Relaxed structures: Co3InSnS2

Shear strain was applied to Co3InSnS2 between [11-20] and [0001]. The strain is the decrease of the right angle between them, in hundredths of a radian. Indices refer to the conventional cell of the ordered crystal (R-3m). Only the atoms relaxed in the strained cells.

Co3InSnS2 (R-3m), relaxed in PBE (GPAW):
{"group": "R-3m", "cell": {"a": 5.304, "c": 13.626}, "sites": [["Co", "9e", 0, 0.5, 0], ["In", "3b", 0, 0, 0.5], ["S", "6c", 0, 0, 0.2209], ["Sn", "3a", 0, 0, 0]]}

Co3InSnS2 (R-3m), +0.75% shear strain between [11-20] and [0001], relaxed in PBE (GPAW):
{"group": "P-1", "cell": {"a": 5.304, "b": 5.304, "c": 5.461, "alpha": 89.82, "beta": 61.15, "gamma": 60.0}, "sites": [["Co", "1c", 0, 0.5, 0], ["Co", "1d", 0.5, 0, 0], ["Co", "1e", 0.5, 0.5, 0], ["In", "1g", 0, 0.5, 0.5], ["S", "2i", 0.4433, 0.7776, 0.3372], ["Sn", "1a", 0, 0, 0]]}

Co3InSnS2 (R-3m), +1.5% shear strain between [11-20] and [0001], relaxed in PBE (GPAW):
{"group": "P-1", "cell": {"a": 5.304, "b": 5.304, "c": 5.445, "alpha": 89.64, "beta": 61.26, "gamma": 60.0}, "sites": [["Co", "1c", 0, 0.5, 0], ["Co", "1d", 0.5, 0, 0], ["Co", "1e", 0.5, 0.5, 0], ["In", "1g", 0, 0.5, 0.5], ["S", "2i", 0.4447, 0.7762, 0.3372], ["Sn", "1a", 0, 0, 0]]}

Co3InSnS2 (R-3m), +2.25% shear strain between [11-20] and [0001], relaxed in PBE (GPAW):
{"group": "P-1", "cell": {"a": 5.304, "b": 5.304, "c": 5.428, "alpha": 61.37, "beta": 89.46, "gamma": 60.0}, "sites": [["Co", "1c", 0, 0.5, 0], ["Co", "1d", 0.5, 0, 0], ["Co", "1e", 0.5, 0.5, 0], ["In", "1f", 0.5, 0, 0.5], ["S", "2i", 0.2252, 0.5538, 0.6627], ["Sn", "1a", 0, 0, 0]]}
